Computed properties of In3Ga5P8 (Fmm2)

The starting structure is that of GaP (F-43m), with 3/8 of the Ga replaced by In in one ordered arrangement.

We optimised the atoms and lattice with plane-wave r2SCAN in VASP, keeping the symmetry. For comparison we relaxed it with PBEsol (VASP) and the machine-learned potential MACE-MPA-0.

Computing times, on virtual CPUs of a shared Intel Xeon server
Method | k-points | One run
r2SCAN (VASP) | 5×5×5 | 3.8 min on 6 CPUs
PBEsol (VASP) | 5×5×5 | 5.6 min on 2 CPUs
MS-B86bl (VASP) | 5×5×5 | 9.7 min on 2 CPUs
r2SCAN+D4 (VASP) | 5×5×5 | 11 min on 2 CPUs
HSE06 (VASP) | 2×2×2 | 7.9 min on 8 CPUs
MACE-MPA-0 | n/a | under 1 s on 1 CPU
One run is the wall time to compute the 16-atom cell from scratch, at fixed geometry with those k-points, plus any analysis of its bands, orbitals and charges, which differs between methods. Semilocal runs correct the energies, forces and stresses of HSE06 (VASP) for a coarse k-mesh, and a single run's time leaves them out.

The formation energy's elemental references include orthorhombic P.

{"space_group": "Fmm2 (No. 42)", "abc_angstrom": [7.928, 7.931, 22.539], "angles": [90, 90, 90], "sites": [["P", "8d", 0.2386, 0, 0.3063], ["P", "8c", 0, 0.253, 0.1888], ["P", "8d", 0.247, 0, 0.0716], ["P", "8c", 0, 0.2365, 0.4332], ["Ga", "4a", 0, 0, 0.3697], ["Ga", "8b", 0.25, 0.25, 0.2478], ["Ga", "4a", 0, 0, 0.1312], ["Ga", "4a", 0, 0, 0.6286], ["In", "8b", 0.25, 0.25, 0.0022], ["In", "4a", 0, 0, 0.8706]]}

In has 4 P at 2.52 to 2.53 Å; Ga has 4 P at 2.36 to 2.39 Å.

Property | Method and value
Formation energy (eV/atom) | r2SCAN gives −0.441, PBEsol gives −0.310, MACE-MPA-0 gives −0.337
Bulk modulus (GPa) | MACE-MPA-0 gives 76

The tight-binding model GFN1-xTB has no result, as it failed a test of convergence.

At 0 K, PBEsol finds no imaginary vibration at the zone centre.